Relaxed structures: ZrIrGa5

In ZrIrGa5, one Ga atom in 20 (12-fold site) was replaced by Li or Ge. All runs used one cell of 28 atoms, in which the atoms and the lattice relaxed.

ZrIrGa5 (P4/mmm), relaxed in BEEF-vdW (VASP):
{"group": "P4/mmm", "cell": {"a": 4.281, "c": 6.765}, "sites": [["Ga", "1c", 0.5, 0.5, 0], ["Ga", "4i", 0, 0.5, 0.2937], ["Ir", "1b", 0, 0, 0.5], ["Zr", "1a", 0, 0, 0]]}

ZrIrGa5 (P4/mmm), relaxed in HISS (our DFT code):
{"group": "P4/mmm", "cell": {"a": 4.205, "c": 6.677}, "sites": [["Ga", "1c", 0.5, 0.5, 0], ["Ga", "4i", 0, 0.5, 0.2965], ["Ir", "1b", 0, 0, 0.5], ["Zr", "1a", 0, 0, 0]]}

Li substituting for Ga (12-fold site) in ZrIrGa5 (P4/mmm), 1 in 20, relaxed in r2SCAN (our DFT code):
{"group": "I4/mmm", "cell": {"a": 8.432, "c": 13.354}, "sites": [["Ga", "2a", 0, 0, 0], ["Ga", "4c", 0, 0.5, 0], ["Ga", "16n", 0, 0.2402, 0.3564], ["Ga", "16n", 0, 0.2546, 0.1499], ["Ir", "8f", 0.25, 0.25, 0.25], ["Li", "2b", 0, 0, 0.5], ["Zr", "8h", 0.2423, 0.2423, 0]]}

Li substituting for Ga (12-fold site) in ZrIrGa5 (P4/mmm), 1 in 20, relaxed in PBEsol (our DFT code):
{"group": "I4/mmm", "cell": {"a": 8.4, "c": 13.275}, "sites": [["Ga", "2a", 0, 0, 0], ["Ga", "4c", 0, 0.5, 0], ["Ga", "16n", 0, 0.2406, 0.3573], ["Ga", "16n", 0, 0.2544, 0.1492], ["Ir", "8f", 0.25, 0.25, 0.25], ["Li", "2b", 0, 0, 0.5], ["Zr", "8h", 0.2421, 0.2421, 0]]}

Li substituting for Ga (12-fold site) in ZrIrGa5 (P4/mmm), 1 in 20, relaxed in BEEF-vdW (VASP):
{"group": "I4/mmm", "cell": {"a": 8.546, "c": 13.499}, "sites": [["Ga", "2a", 0, 0, 0], ["Ga", "4c", 0, 0.5, 0], ["Ga", "16n", 0, 0.2403, 0.3576], ["Ga", "16n", 0, 0.2545, 0.1494], ["Ir", "8f", 0.25, 0.25, 0.25], ["Li", "2b", 0, 0, 0.5], ["Zr", "8h", 0.242, 0.242, 0]]}

Li substituting for Ga (12-fold site) in ZrIrGa5 (P4/mmm), 1 in 20, relaxed in LDA (GPAW):
{"group": "I4/mmm", "cell": {"a": 8.328, "c": 13.184}, "sites": [["Ga", "2b", 0, 0, 0.5], ["Ga", "4c", 0, 0.5, 0], ["Ga", "16n", 0, 0.2407, 0.1424], ["Ga", "16n", 0, 0.2544, 0.3513], ["Ir", "8f", 0.25, 0.25, 0.25], ["Li", "2a", 0, 0, 0], ["Zr", "8h", 0.2422, 0.2422, 0.5]]}

Li substituting for Ga (12-fold site) in ZrIrGa5 (P4/mmm), 1 in 20, relaxed in r2SCAN+SOC (our DFT code):
{"group": "I4/mmm", "cell": {"a": 8.429, "c": 13.357}, "sites": [["Ga", "2a", 0, 0, 0], ["Ga", "4c", 0, 0.5, 0], ["Ga", "16n", 0, 0.2405, 0.3561], ["Ga", "16n", 0, 0.2545, 0.1499], ["Ir", "8f", 0.25, 0.25, 0.25], ["Li", "2b", 0, 0, 0.5], ["Zr", "8h", 0.2426, 0.2426, 0]]}

Li substituting for Ga (12-fold site) in ZrIrGa5 (P4/mmm), 1 in 20, relaxed in HSE06 (our DFT code):
{"group": "I4/mmm", "cell": {"a": 8.434, "c": 13.37}, "sites": [["Ga", "2a", 0, 0, 0], ["Ga", "4c", 0, 0.5, 0], ["Ga", "16n", 0, 0.2407, 0.3558], ["Ga", "16n", 0, 0.2543, 0.1502], ["Ir", "8f", 0.25, 0.25, 0.25], ["Li", "2b", 0, 0, 0.5], ["Zr", "8h", 0.2427, 0.2427, 0]]}

Li substituting for Ga (12-fold site) in ZrIrGa5 (P4/mmm), 1 in 20, relaxed in HISS (our DFT code):
{"group": "I4/mmm", "cell": {"a": 8.4, "c": 13.303}, "sites": [["Ga", "2a", 0, 0, 0], ["Ga", "4c", 0, 0.5, 0], ["Ga", "16n", 0, 0.241, 0.3553], ["Ga", "16n", 0, 0.2544, 0.1503], ["Ir", "8f", 0.25, 0.25, 0.25], ["Li", "2b", 0, 0, 0.5], ["Zr", "8h", 0.2429, 0.2429, 0]]}

Ge substituting for Ga (12-fold site) in ZrIrGa5 (P4/mmm), 1 in 20, relaxed in r2SCAN (our DFT code):
{"group": "I4/mmm", "cell": {"a": 8.46, "c": 13.371}, "sites": [["Ga", "2b", 0, 0, 0.5], ["Ga", "4c", 0, 0.5, 0], ["Ga", "16n", 0, 0.2473, 0.3536], ["Ga", "16n", 0, 0.2538, 0.1491], ["Ge", "2a", 0, 0, 0], ["Ir", "8f", 0.25, 0.25, 0.25], ["Zr", "8h", 0.2477, 0.2477, 0]]}

Ge substituting for Ga (12-fold site) in ZrIrGa5 (P4/mmm), 1 in 20, relaxed in PBEsol (our DFT code):
{"group": "I4/mmm", "cell": {"a": 8.425, "c": 13.299}, "sites": [["Ga", "2b", 0, 0, 0.5], ["Ga", "4c", 0, 0.5, 0], ["Ga", "16n", 0, 0.2473, 0.3542], ["Ga", "16n", 0, 0.2534, 0.1482], ["Ge", "2a", 0, 0, 0], ["Ir", "8f", 0.25, 0.25, 0.25], ["Zr", "8h", 0.2477, 0.2477, 0]]}

Ge substituting for Ga (12-fold site) in ZrIrGa5 (P4/mmm), 1 in 20, relaxed in BEEF-vdW (VASP):
{"group": "I4/mmm", "cell": {"a": 8.57, "c": 13.54}, "sites": [["Ga", "2a", 0, 0, 0], ["Ga", "4c", 0, 0.5, 0], ["Ga", "16n", 0, 0.2479, 0.1461], ["Ga", "16n", 0, 0.2527, 0.3519], ["Ge", "2b", 0, 0, 0.5], ["Ir", "8f", 0.25, 0.25, 0.25], ["Zr", "8h", 0.2488, 0.2488, 0.5]]}

Ge substituting for Ga (12-fold site) in ZrIrGa5 (P4/mmm), 1 in 20, relaxed in LDA (GPAW):
{"group": "I4/mmm", "cell": {"a": 8.362, "c": 13.183}, "sites": [["Ga", "2a", 0, 0, 0], ["Ga", "4c", 0, 0.5, 0], ["Ga", "16n", 0, 0.2475, 0.1451], ["Ga", "16n", 0, 0.2535, 0.3523], ["Ge", "2b", 0, 0, 0.5], ["Ir", "8f", 0.25, 0.25, 0.25], ["Zr", "8h", 0.2471, 0.2471, 0.5]]}

Ge substituting for Ga (12-fold site) in ZrIrGa5 (P4/mmm), 1 in 20, relaxed in r2SCAN+SOC (our DFT code):
{"group": "I4/mmm", "cell": {"a": 8.461, "c": 13.368}, "sites": [["Ga", "2b", 0, 0, 0.5], ["Ga", "4c", 0, 0.5, 0], ["Ga", "16n", 0, 0.2477, 0.3535], ["Ga", "16n", 0, 0.2538, 0.1491], ["Ge", "2a", 0, 0, 0], ["Ir", "8f", 0.25, 0.25, 0.25], ["Zr", "8h", 0.2479, 0.2479, 0]]}

Ge substituting for Ga (12-fold site) in ZrIrGa5 (P4/mmm), 1 in 20, relaxed in HSE06 (our DFT code):
{"group": "I4/mmm", "cell": {"a": 8.467, "c": 13.384}, "sites": [["Ga", "2b", 0, 0, 0.5], ["Ga", "4c", 0, 0.5, 0], ["Ga", "16n", 0, 0.2471, 0.3532], ["Ga", "16n", 0, 0.2531, 0.1495], ["Ge", "2a", 0, 0, 0], ["Ir", "8f", 0.25, 0.25, 0.25], ["Zr", "8h", 0.2475, 0.2475, 0]]}

Ge substituting for Ga (12-fold site) in ZrIrGa5 (P4/mmm), 1 in 20, relaxed in HISS (our DFT code):
{"group": "I4/mmm", "cell": {"a": 8.432, "c": 13.307}, "sites": [["Ga", "2a", 0, 0, 0], ["Ga", "4c", 0, 0.5, 0], ["Ga", "16n", 0, 0.2471, 0.1471], ["Ga", "16n", 0, 0.2535, 0.3504], ["Ge", "2b", 0, 0, 0.5], ["Ir", "8f", 0.25, 0.25, 0.25], ["Zr", "8h", 0.2479, 0.2479, 0.5]]}
